Relaxed structures: CdGa2Se4

Biaxial strain was applied to CdGa2Se4 in the (110) plane. Positive strain is tensile. The atoms and the rest of the lattice relaxed, so that the only stress is the imposed one.

CdGa2Se4 (I-4), -1% biaxial strain in the (110) plane, relaxed in r2SCAN (VASP):
{"group": "C2", "cell": {"a": 8.138, "b": 10.708, "c": 5.801, "beta": 134.48}, "sites": [["Cd", "2a", 0, 0.9982, 0], ["Ga", "2a", 0, 0.4997, 0], ["Ga", "2b", 0, 0.2494, 0.5], ["Se", "4c", 0.228, 0.6393, 0.9907], ["Se", "4c", 0.2385, 0.3621, 0.4634]]}

CdGa2Se4 (I-4), -1% biaxial strain in the (110) plane, relaxed in PBEsol (VASP):
{"group": "C2", "cell": {"a": 8.02, "b": 10.673, "c": 5.719, "beta": 134.5}, "sites": [["Cd", "2a", 0, 0.9983, 0], ["Ga", "2a", 0, 0.4996, 0], ["Ga", "2b", 0, 0.2494, 0.5], ["Se", "4c", 0.2229, 0.6416, 0.9781], ["Se", "4c", 0.2464, 0.3597, 0.4662]]}

CdGa2Se4 (I-4), +1% biaxial strain in the (110) plane, relaxed in r2SCAN (VASP):
{"group": "C2", "cell": {"a": 8.166, "b": 10.924, "c": 5.818, "beta": 134.48}, "sites": [["Cd", "2a", 0, 0.0017, 0], ["Ga", "2a", 0, 0.5003, 0], ["Ga", "2b", 0, 0.7506, 0.5], ["Se", "4c", 0.2302, 0.3623, 0.9952], ["Se", "4c", 0.236, 0.6364, 0.4631]]}

CdGa2Se4 (I-4), +1% biaxial strain in the (110) plane, relaxed in PBEsol (VASP):
{"group": "C2", "cell": {"a": 8.049, "b": 10.889, "c": 5.736, "beta": 134.5}, "sites": [["Cd", "2a", 0, 0.0016, 0], ["Ga", "2a", 0, 0.5003, 0], ["Ga", "2b", 0, 0.7506, 0.5], ["Se", "4c", 0.2253, 0.3601, 0.9829], ["Se", "4c", 0.2437, 0.6386, 0.4659]]}

CdGa2Se4 (I-4), +2% biaxial strain in the (110) plane, relaxed in r2SCAN (VASP):
{"group": "C2", "cell": {"a": 8.116, "b": 11.032, "c": 5.825, "beta": 133.97}, "sites": [["Cd", "2a", 0, 0.0033, 0], ["Ga", "2a", 0, 0.5003, 0], ["Ga", "2b", 0, 0.751, 0.5], ["Se", "4c", 0.2331, 0.3626, 0.9998], ["Se", "4c", 0.2351, 0.635, 0.4618]]}

CdGa2Se4 (I-4), +2% biaxial strain in the (110) plane, relaxed in PBEsol (VASP):
{"group": "C2", "cell": {"a": 8.001, "b": 10.997, "c": 5.744, "beta": 134.01}, "sites": [["Cd", "2a", 0, 0.0031, 0], ["Ga", "2a", 0, 0.5005, 0], ["Ga", "2b", 0, 0.751, 0.5], ["Se", "4c", 0.2282, 0.3605, 0.9878], ["Se", "4c", 0.2429, 0.6372, 0.4648]]}

CdGa2Se4 (I-4), +2% biaxial strain in the (110) plane, other dimensions held, relaxed in r2SCAN (VASP):
{"group": "C2", "cell": {"a": 8.22, "b": 11.032, "c": 5.871, "beta": 134.43}, "sites": [["Cd", "2a", 0, 0.9981, 0], ["Ga", "2a", 0, 0.4997, 0], ["Ga", "2b", 0, 0.7495, 0.5], ["Se", "4c", 0.2295, 0.365, 0.4626], ["Se", "4c", 0.2316, 0.6363, 0.9984]]}

CdGa2Se4 (I-4), +2% biaxial strain in the (110) plane, other dimensions held, relaxed in PBEsol (VASP):
{"group": "C2", "cell": {"a": 8.101, "b": 10.997, "c": 5.786, "beta": 134.43}, "sites": [["Cd", "2a", 0, 0.9982, 0], ["Ga", "2a", 0, 0.4996, 0], ["Ga", "2b", 0, 0.7495, 0.5], ["Se", "4c", 0.2248, 0.3629, 0.4655], ["Se", "4c", 0.2389, 0.6385, 0.0104]]}
